Relaxed structures: Ga4PN3

In Ga4PN3, one N atom in 12 was replaced by Si or Sb. All runs used one cell of 32 atoms, in which the atoms and the lattice relaxed.

Si substituting for N in Ga4PN3 (P-43m), 1 in 12, spin-polarized, relaxed in PBE (Quantum ESPRESSO):
{"group": "I-42m", "cell": {"a": 9.665, "c": 9.826}, "sites": [["Ga", "8i", 0.1166, 0.1166, 0.8694], ["Ga", "8i", 0.1283, 0.1283, 0.3375], ["Ga", "16j", 0.1091, 0.3833, 0.6312], ["N", "2a", 0, 0, 0], ["N", "4c", 0, 0.5, 0], ["N", "16j", 0.001, 0.2578, 0.2402], ["P", "8i", 0.247, 0.247, 0.5003], ["Si", "2b", 0, 0, 0.5]]}

Sb substituting for N in Ga4PN3 (P-43m), 1 in 12, relaxed in PBE (Quantum ESPRESSO):
{"group": "I-42m", "cell": {"a": 9.802, "c": 9.769}, "sites": [["Ga", "8i", 0.1142, 0.1142, 0.1303], ["Ga", "8i", 0.1386, 0.1386, 0.6681], ["Ga", "16j", 0.1082, 0.3834, 0.3698], ["N", "2a", 0, 0, 0], ["N", "4c", 0, 0.5, 0], ["N", "16j", 0.0022, 0.2596, 0.7602], ["P", "8i", 0.2482, 0.2482, 0.9996], ["Sb", "2b", 0, 0, 0.5]]}
